MgHg2Zn3Se6 (Pmm2)

MgHg2Zn3Se6 was modelled from CdHg2Zn3Se6 (Pmm2; itself made from ZnSe by substitution) by replacing Cd by Mg.

HSE06: hybrid DFT (VASP), gave the structure
G0W0@r2SCAN: many-body GW (VASP), at the HSE06 geometry
r2SCAN: meta-GGA DFT (VASP), relaxed for itself

Computing times, on virtual CPUs of a shared Intel Xeon server
Method | k-points | One run
HSE06 (VASP) | 3×3×1 | not given
r2SCAN (VASP) | 6×6×1 | not given
GLLB-SC (GPAW) | 6×6×1 | 1.9 min on 2 CPUs
Hartree-Fock (VASP) | 3×3×1 | not given
G0W0@r2SCAN (VASP) | 3×3×1 | not given
evGW0@r2SCAN (VASP) | 3×3×1 | not given
One run is the wall time to compute the 12-atom cell from scratch, at fixed geometry with those k-points, plus any analysis of its bands, orbitals and charges, which differs between methods. Semilocal runs correct the energies, forces and stresses of HSE06 (VASP) for a coarse k-mesh, and a single run's time leaves them out.

The G0W0@r2SCAN gap is rough, as its basis and k-mesh aren't fully converged. Spin-orbit coupling is left out of the properties listed below, though the crystal holds Hg. Optical values are for the mean permittivity over polarisations, from direct transitions, broadened by 0.1 eV or more, and lack excitons, local fields and phonons. They have a k-mesh of their own (10×10×2), which can leave them a few per cent off. For G0W0@r2SCAN they come from the transitions of r2SCAN, all moved by the difference between the direct gaps, which can jump by a few tenths of an eV where that gap changes its k-point or its bands. For HSE06 they come from its own bands, often on a coarser mesh. The onset of absorption is not the band gap. In tests on known crystals, it was typically 23% too low in PBEsol and 8% too low in r2SCAN, but 9% too high with the hybrid HSE06. The HSE06 k-mesh is coarse, which can put its gap about 0.1 eV off.

The crystal is orthorhombic (Pmm2). Its primitive cell in fractional coordinates:
a, b, c = 4.157, 4.161, 17.798 Å; α, β, γ = 90°, 90°, 90°
Zn 0 0 0.005
Zn 0.5 0.5 0.1592
Zn 0 0 0.6666
Se 0.5 0 0.0822
Se 0 0.5 0.2356
Se 0.5 0 0.4212
Se 0 0.5 0.5895
Se 0.5 0 0.7431
Se 0 0.5 0.9289
Mg 0.5 0.5 0.5047
Hg 0 0 0.3282
Hg 0.5 0.5 0.8358

At 0 K, the machine-learned potential PET-MAD-S 1.6 finds no imaginary vibration in a supercell of 48 atoms.

Band gap (eV): HSE06 gives 1.46, G0W0@r2SCAN gives 1.43, r2SCAN gives 0.92
Formation energy (eV/atom): HSE06 gives −0.760, r2SCAN gives −0.729
Volume per atom (Å³): HSE06 gives 25.65, r2SCAN gives 25.45
Onset of strong absorption (10 per μm), in eV: HSE06 gives 2.84, G0W0@r2SCAN gives 2.78, r2SCAN gives 2.33

In HSE06 the gap is direct; the valence edge is mainly Se p; the conduction edge is mainly Se s, Hg s and Zn s. The self-consistent evGW0@r2SCAN in the program VASP gives a band gap of 1.53 eV. Hartree-Fock typically makes a semiconductor's gap 5.9 eV too wide. Hartree-Fock in the program VASP disagrees on the band gap, giving 7.76 eV. WC in the program Quantum ESPRESSO disagrees on the band gap, giving 0.31 eV.